Relaxed structures: Pd2Al3

Biaxial strain was applied to Pd2Al3 in the (11-20) plane. Positive strain is tensile. The atoms and the rest of the lattice relaxed, so that the only stress is the imposed one.

Pd2Al3 (P-3m1), relaxed in SCAN (VASP):
{"group": "P-3m1", "cell": {"a": 4.185, "c": 5.138}, "sites": [["Al", "1a", 0, 0, 0], ["Al", "2d", "1/3", "2/3", 0.6476], ["Pd", "2d", "1/3", "2/3", 0.1592]]}

Pd2Al3 (P-3m1), -1% biaxial strain in the (11-20) plane, relaxed in r2SCAN (our DFT code):
{"group": "C2/m", "cell": {"a": 7.221, "b": 4.243, "c": 5.123, "beta": 90.0}, "sites": [["Al", "2a", 0, 0, 0], ["Al", "4i", 0.1682, 0.5, 0.3544], ["Pd", "4i", 0.1667, 0.5, 0.8433]]}

Pd2Al3 (P-3m1), -1% biaxial strain in the (11-20) plane, relaxed in PBEsol (our DFT code):
{"group": "C2/m", "cell": {"a": 7.202, "b": 4.234, "c": 5.111, "beta": 90.0}, "sites": [["Al", "2a", 0, 0, 0], ["Al", "4i", 0.1684, 0.5, 0.3549], ["Pd", "4i", 0.1666, 0.5, 0.8446]]}

Pd2Al3 (P-3m1), -1% biaxial strain in the (11-20) plane, relaxed in SCAN (VASP):
{"group": "C2/m", "cell": {"a": 7.176, "b": 4.217, "c": 5.087, "beta": 90.0}, "sites": [["Al", "2a", 0, 0, 0], ["Al", "4i", 0.168, 0.5, 0.3526], ["Pd", "4i", 0.1668, 0.5, 0.8413]]}

Pd2Al3 (P-3m1), -1% biaxial strain in the (11-20) plane, relaxed in HSE06 (our DFT code):
{"group": "C2/m", "cell": {"a": 7.218, "b": 4.239, "c": 5.121, "beta": 90.0}, "sites": [["Al", "2a", 0, 0, 0], ["Al", "4i", 0.1679, 0.5, 0.3553], ["Pd", "4i", 0.1667, 0.5, 0.845]]}

Pd2Al3 (P-3m1), +1% biaxial strain in the (11-20) plane, relaxed in r2SCAN (our DFT code):
{"group": "C2/m", "cell": {"a": 7.367, "b": 4.177, "c": 5.227, "beta": 90.0}, "sites": [["Al", "2a", 0, 0, 0], ["Al", "4i", 0.165, 0.5, 0.3542], ["Pd", "4i", 0.1667, 0.5, 0.8423]]}

Pd2Al3 (P-3m1), +1% biaxial strain in the (11-20) plane, relaxed in PBEsol (our DFT code):
{"group": "C2/m", "cell": {"a": 7.347, "b": 4.165, "c": 5.215, "beta": 90.0}, "sites": [["Al", "2a", 0, 0, 0], ["Al", "4i", 0.1649, 0.5, 0.3548], ["Pd", "4i", 0.1668, 0.5, 0.8435]]}

Pd2Al3 (P-3m1), +1% biaxial strain in the (11-20) plane, relaxed in SCAN (VASP):
{"group": "C2/m", "cell": {"a": 7.321, "b": 4.152, "c": 5.19, "beta": 90.0}, "sites": [["Al", "2a", 0, 0, 0], ["Al", "4i", 0.1653, 0.5, 0.3524], ["Pd", "4i", 0.1666, 0.5, 0.8402]]}

Pd2Al3 (P-3m1), +1% biaxial strain in the (11-20) plane, relaxed in HSE06 (our DFT code):
{"group": "C2/m", "cell": {"a": 7.364, "b": 4.177, "c": 5.225, "beta": 90.0}, "sites": [["Al", "2a", 0, 0, 0], ["Al", "4i", 0.1653, 0.5, 0.3551], ["Pd", "4i", 0.1666, 0.5, 0.8441]]}

Pd2Al3 (P-3m1), +2% biaxial strain in the (11-20) plane, relaxed in r2SCAN (our DFT code):
{"group": "C2/m", "cell": {"a": 7.439, "b": 4.144, "c": 5.279, "beta": 90.0}, "sites": [["Al", "2a", 0, 0, 0], ["Al", "4i", 0.1635, 0.5, 0.3543], ["Pd", "4i", 0.1667, 0.5, 0.8416]]}

Pd2Al3 (P-3m1), +2% biaxial strain in the (11-20) plane, relaxed in PBEsol (our DFT code):
{"group": "C2/m", "cell": {"a": 7.42, "b": 4.131, "c": 5.266, "beta": 90.0}, "sites": [["Al", "2a", 0, 0, 0], ["Al", "4i", 0.1633, 0.5, 0.3548], ["Pd", "4i", 0.1669, 0.5, 0.8429]]}

Pd2Al3 (P-3m1), +2% biaxial strain in the (11-20) plane, relaxed in SCAN (VASP):
{"group": "C2/m", "cell": {"a": 7.393, "b": 4.12, "c": 5.241, "beta": 90.0}, "sites": [["Al", "2a", 0, 0, 0], ["Al", "4i", 0.164, 0.5, 0.3523], ["Pd", "4i", 0.1665, 0.5, 0.8393]]}

Pd2Al3 (P-3m1), +2% biaxial strain in the (11-20) plane, relaxed in HSE06 (our DFT code):
{"group": "C2/m", "cell": {"a": 7.437, "b": 4.144, "c": 5.276, "beta": 90.0}, "sites": [["Al", "2a", 0, 0, 0], ["Al", "4i", 0.1641, 0.5, 0.3553], ["Pd", "4i", 0.1665, 0.5, 0.8434]]}

Pd2Al3 (P-3m1), +2% biaxial strain in the (11-20) plane, other dimensions held, relaxed in r2SCAN (our DFT code):
{"group": "C2/m", "cell": {"a": 7.439, "b": 4.211, "c": 5.279, "beta": 90.0}, "sites": [["Al", "2a", 0, 0, 0], ["Al", "4i", 0.165, 0.5, 0.3537], ["Pd", "4i", 0.1666, 0.5, 0.8424]]}

Pd2Al3 (P-3m1), +2% biaxial strain in the (11-20) plane, other dimensions held, relaxed in PBEsol (our DFT code):
{"group": "C2/m", "cell": {"a": 7.42, "b": 4.2, "c": 5.266, "beta": 90.0}, "sites": [["Al", "2a", 0, 0, 0], ["Al", "4i", 0.1649, 0.5, 0.3541], ["Pd", "4i", 0.1668, 0.5, 0.8438]]}

Pd2Al3 (P-3m1), +2% biaxial strain in the (11-20) plane, other dimensions held, relaxed in SCAN (VASP):
{"group": "C2/m", "cell": {"a": 7.393, "b": 4.185, "c": 5.241, "beta": 90.0}, "sites": [["Al", "2a", 0, 0, 0], ["Al", "4i", 0.1652, 0.5, 0.3517], ["Pd", "4i", 0.1666, 0.5, 0.8401]]}

Pd2Al3 (P-3m1), +2% biaxial strain in the (11-20) plane, other dimensions held, relaxed in HSE06 (our DFT code):
{"group": "C2/m", "cell": {"a": 7.437, "b": 4.21, "c": 5.276, "beta": 90.0}, "sites": [["Al", "2a", 0, 0, 0], ["Al", "4i", 0.1654, 0.5, 0.3545], ["Pd", "4i", 0.1665, 0.5, 0.8442]]}
